Relaxed structures: Zn2SSe

Films of Zn2SSe with (11-20) faces were cut to different thicknesses. Each has the bulk's composition, and bare surfaces. The in-plane lattice was held at the bulk's, and all atoms relaxed.

The (11-20) surface of Zn2SSe (P3m1), 3.9 Å film, relaxed in PBE (Quantum ESPRESSO):
8
Lattice="6.4749 0 0 0 6.8275 0 0 0 14.9741" pbc="T T F"
Se 0.925 5.722 6.239
S 4.172 1.1 6.474
Zn 3.143 5.999 7.13
Zn 6.328 0.835 7.181
Zn 3.143 2.585 7.844
Zn 6.328 4.249 7.794
S 4.172 4.513 8.501
Se 0.925 2.308 8.735

The (11-20) surface of Zn2SSe (P3m1), 5.9 Å film, relaxed in PBE (Quantum ESPRESSO):
12
Lattice="6.4749 0 0 0 6.8275 0 0 0 16.9483" pbc="T T F"
Se 0.854 5.542 6.292
S 4.097 1.22 6.459
Zn 6.286 0.786 6.865
Zn 3.107 6.05 6.923
Se 0.906 2.278 8.474
Zn 3.448 2.262 8.474
Zn 0.066 4.641 8.474
S 4.123 4.589 8.474
Zn 3.107 6.05 10.026
Zn 6.286 0.786 10.083
S 4.097 1.22 10.489
Se 0.854 5.542 10.657

The (11-20) surface of Zn2SSe (P3m1), 7.9 Å film, relaxed in PBE (Quantum ESPRESSO):
16
Lattice="6.4749 0 0 0 6.8275 0 0 0 18.9224" pbc="T T F"
Se 0.848 5.582 6.221
S 4.084 1.182 6.489
Zn 6.265 0.768 6.953
Zn 3.063 6.039 7.01
Zn 0.017 4.601 8.309
Zn 3.397 2.285 8.413
Se 0.88 2.28 8.516
S 4.108 4.574 8.49
S 4.108 1.161 10.432
Se 0.88 5.693 10.407
Zn 3.397 5.698 10.51
Zn 0.017 1.187 10.614
Zn 3.063 2.625 11.912
Zn 6.265 4.182 11.969
S 4.084 4.596 12.433
Se 0.848 2.169 12.701
